Relaxed structures: WMo3N4

The Mo and W atoms of WMo3N4 were arranged in different patterns on the sites that they share. All patterns used one cell of 16 atoms with 8 of these sites, and the atoms and the lattice relaxed.

WMo3N4 (P-6m2), relaxed in PBEsol (VASP):
{"group": "P-6m2", "cell": {"a": 5.694, "c": 2.841}, "sites": [["Mo", "3k", 0.3281, 0.164, 0.5], ["N", "1a", 0, 0, 0], ["N", "3j", 0.0036, 0.5018, 0], ["W", "1d", "1/3", "2/3", 0.5]]}

WMo3N4 (Pmm2), relaxed in PBEsol (VASP):
{"group": "Pmm2", "cell": {"a": 2.846, "b": 5.682, "c": 4.933}, "sites": [["Mo", "1a", 0, 0, 0.4957], ["Mo", "1c", 0.5, 0, 0.0032], ["Mo", "1d", 0.5, 0.5, 0.0001], ["N", "2g", 0, 0.252, 0.1675], ["N", "2h", 0.5, 0.2556, 0.6639], ["W", "1b", 0, 0.5, 0.4975]]}
